Relaxed structures: Ba2RhCu2

In Ba2RhCu2, one Cu atom in 14 was replaced by Fe, Ni or Zn. All runs used one cell of 35 atoms, in which the atoms and the lattice relaxed.

Ba2RhCu2 (R-3m), relaxed in PBEsol:
{"group": "R-3m", "cell": {"a": 4.303, "c": 27.941}, "sites": [["Ba", "6c", 0, 0, 0.4221], ["Cu", "6c", 0, 0, 0.3192], ["Rh", "3a", 0, 0, 0]]}

Ba2RhCu2 (R-3m), relaxed in HSE06:
{"group": "R-3m", "cell": {"a": 4.391, "c": 28.479}, "sites": [["Ba", "6c", 0, 0, 0.421], ["Cu", "6c", 0, 0, 0.319], ["Rh", "3a", 0, 0, 0]]}

Ba2RhCu2 (R-3m), relaxed in HSE12:
{"group": "R-3m", "cell": {"a": 4.396, "c": 28.55}, "sites": [["Ba", "6c", 0, 0, 0.4206], ["Cu", "6c", 0, 0, 0.3189], ["Rh", "3a", 0, 0, 0]]}

Fe substituting for Cu in Ba2RhCu2 (R-3m), 1 in 14, spin-polarized, relaxed in r2SCAN:
{"group": "R3", "cell": {"a": 11.468, "c": 28.245}, "sites": [["Ba", "3a", 0, 0, 0.4231], ["Ba", "3a", 0, 0, 0.5725], ["Ba", "9b", 0.0469, 0.2375, 0.2433], ["Ba", "9b", 0.0502, 0.2392, 0.0901], ["Ba", "9b", 0.1428, 0.7135, 0.5768], ["Ba", "9b", 0.1453, 0.7152, 0.4241], ["Cu", "3a", 0, 0, 0.3199], ["Cu", "9b", 0.0456, 0.238, 0.9864], ["Cu", "9b", 0.0504, 0.2401, 0.3469], ["Cu", "9b", 0.1387, 0.7147, 0.3193], ["Cu", "9b", 0.1431, 0.7151, 0.6804], ["Fe", "3a", 0, 0, 0.6776], ["Rh", "3a", 0, 0, 0.9983], ["Rh", "9b", 0.0464, 0.2321, 0.6678], ["Rh", "9b", 0.1451, 0.7174, 0.0011]]}

Fe substituting for Cu in Ba2RhCu2 (R-3m), 1 in 14, spin-polarized, relaxed in PBEsol:
{"group": "R3", "cell": {"a": 11.362, "c": 27.943}, "sites": [["Ba", "3a", 0, 0, 0.4247], ["Ba", "3a", 0, 0, 0.5783], ["Ba", "9b", 0.0452, 0.8087, 0.0888], ["Ba", "9b", 0.046, 0.8138, 0.2441], ["Ba", "9b", 0.1432, 0.4292, 0.4223], ["Ba", "9b", 0.1449, 0.4271, 0.5776], ["Cu", "3a", 0, 0, 0.681], ["Cu", "9b", 0.0479, 0.8062, 0.3482], ["Cu", "9b", 0.0487, 0.8096, 0.9856], ["Cu", "9b", 0.14, 0.4288, 0.6808], ["Cu", "9b", 0.1435, 0.4261, 0.3191], ["Fe", "3a", 0, 0, 0.3233], ["Rh", "3a", 0, 0, 0.0004], ["Rh", "9b", 0.0509, 0.8119, 0.6667], ["Rh", "9b", 0.1479, 0.4349, 0.9976]]}

Ni substituting for Cu in Ba2RhCu2 (R-3m), 1 in 14, relaxed in r2SCAN:
{"group": "R3", "cell": {"a": 11.47, "c": 28.27}, "sites": [["Ba", "3a", 0, 0, 0.4231], ["Ba", "3a", 0, 0, 0.5784], ["Ba", "9b", 0.0475, 0.2378, 0.244], ["Ba", "9b", 0.05, 0.239, 0.0895], ["Ba", "9b", 0.1427, 0.7136, 0.5771], ["Ba", "9b", 0.1478, 0.7128, 0.4224], ["Cu", "3a", 0, 0, 0.3199], ["Cu", "9b", 0.0468, 0.238, 0.9865], ["Cu", "9b", 0.0487, 0.2388, 0.347], ["Cu", "9b", 0.1424, 0.714, 0.3198], ["Cu", "9b", 0.143, 0.7149, 0.6802], ["Ni", "3a", 0, 0, 0.6776], ["Rh", "3a", 0, 0, 0.9994], ["Rh", "9b", 0.0471, 0.2363, 0.6679], ["Rh", "9b", 0.1434, 0.7151, 0.9995]]}

Ni substituting for Cu in Ba2RhCu2 (R-3m), 1 in 14, relaxed in PBEsol:
{"group": "R3", "cell": {"a": 11.375, "c": 27.852}, "sites": [["Ba", "3a", 0, 0, 0.4225], ["Ba", "3a", 0, 0, 0.579], ["Ba", "9b", 0.0477, 0.2378, 0.2445], ["Ba", "9b", 0.0496, 0.2389, 0.0889], ["Ba", "9b", 0.1427, 0.7135, 0.5777], ["Ba", "9b", 0.148, 0.7128, 0.4219], ["Cu", "3a", 0, 0, 0.3192], ["Cu", "9b", 0.0468, 0.238, 0.9858], ["Cu", "9b", 0.0485, 0.2386, 0.3477], ["Cu", "9b", 0.1427, 0.714, 0.3191], ["Cu", "9b", 0.143, 0.7147, 0.6809], ["Ni", "3a", 0, 0, 0.6783], ["Rh", "3a", 0, 0, 0.9993], ["Rh", "9b", 0.0471, 0.2367, 0.6682], ["Rh", "9b", 0.1433, 0.7149, 0.9992]]}

Zn substituting for Cu in Ba2RhCu2 (R-3m), 1 in 14, relaxed in r2SCAN:
{"group": "R3", "cell": {"a": 11.486, "c": 28.426}, "sites": [["Ba", "3a", 0, 0, 0.4247], ["Ba", "3a", 0, 0, 0.5782], ["Ba", "9b", 0.0468, 0.8092, 0.0892], ["Ba", "9b", 0.0489, 0.8039, 0.2431], ["Ba", "9b", 0.1408, 0.4292, 0.5774], ["Ba", "9b", 0.1427, 0.4288, 0.423], ["Cu", "3a", 0, 0, 0.6806], ["Cu", "9b", 0.047, 0.8092, 0.9866], ["Cu", "9b", 0.0482, 0.8085, 0.3469], ["Cu", "9b", 0.1422, 0.4287, 0.6801], ["Cu", "9b", 0.1429, 0.428, 0.3203], ["Rh", "3a", 0, 0, 0.9998], ["Rh", "9b", 0.0485, 0.8104, 0.6665], ["Rh", "9b", 0.1441, 0.4296, 0.9998], ["Zn", "3a", 0, 0, 0.3177]]}

Zn substituting for Cu in Ba2RhCu2 (R-3m), 1 in 14, relaxed in PBEsol:
{"group": "R3", "cell": {"a": 11.391, "c": 28.009}, "sites": [["Ba", "3a", 0, 0, 0.4213], ["Ba", "3a", 0, 0, 0.5763], ["Ba", "9b", 0.0451, 0.2376, 0.0886], ["Ba", "9b", 0.0471, 0.2379, 0.2443], ["Ba", "9b", 0.1366, 0.7154, 0.423], ["Ba", "9b", 0.1427, 0.7136, 0.5781], ["Cu", "3a", 0, 0, 0.3188], ["Cu", "9b", 0.0469, 0.238, 0.9858], ["Cu", "9b", 0.0484, 0.2388, 0.3471], ["Cu", "9b", 0.1416, 0.7149, 0.3191], ["Cu", "9b", 0.1426, 0.7138, 0.6807], ["Rh", "3a", 0, 0, 0.0002], ["Rh", "9b", 0.0478, 0.237, 0.6662], ["Rh", "9b", 0.1438, 0.7153, 0.0005], ["Zn", "3a", 0, 0, 0.6833]]}

Zn substituting for Cu in Ba2RhCu2 (R-3m), 1 in 14, relaxed in HSE06:
{"group": "R3", "cell": {"a": 11.624, "c": 28.672}, "sites": [["Ba", "3a", 0, 0, 0.4234], ["Ba", "3a", 0, 0, 0.5809], ["Ba", "9b", 0.045, 0.8086, 0.087], ["Ba", "9b", 0.049, 0.8044, 0.245], ["Ba", "9b", 0.1403, 0.4288, 0.5794], ["Ba", "9b", 0.1432, 0.429, 0.4211], ["Cu", "3a", 0, 0, 0.6821], ["Cu", "9b", 0.0465, 0.809, 0.9857], ["Cu", "9b", 0.0481, 0.8087, 0.3476], ["Cu", "9b", 0.1414, 0.4287, 0.6809], ["Cu", "9b", 0.1432, 0.428, 0.3196], ["Rh", "3a", 0, 0, 0.0011], ["Rh", "9b", 0.0489, 0.8106, 0.6676], ["Rh", "9b", 0.1449, 0.4305, 0.9977], ["Zn", "3a", 0, 0, 0.3175]]}

Zn substituting for Cu in Ba2RhCu2 (R-3m), 1 in 14, relaxed in HSE12:
{"group": "R3", "cell": {"a": 11.635, "c": 28.632}, "sites": [["Ba", "3a", 0, 0, 0.4237], ["Ba", "3a", 0, 0, 0.5812], ["Ba", "9b", 0.0445, 0.8083, 0.0869], ["Ba", "9b", 0.049, 0.8048, 0.245], ["Ba", "9b", 0.1402, 0.4288, 0.5793], ["Ba", "9b", 0.1433, 0.4291, 0.4212], ["Cu", "3a", 0, 0, 0.6824], ["Cu", "9b", 0.0464, 0.8089, 0.9855], ["Cu", "9b", 0.0481, 0.8088, 0.3476], ["Cu", "9b", 0.1411, 0.4287, 0.6809], ["Cu", "9b", 0.1433, 0.428, 0.3196], ["Rh", "3a", 0, 0, 0.0013], ["Rh", "9b", 0.049, 0.8107, 0.6681], ["Rh", "9b", 0.1451, 0.4307, 0.9971], ["Zn", "3a", 0, 0, 0.3176]]}
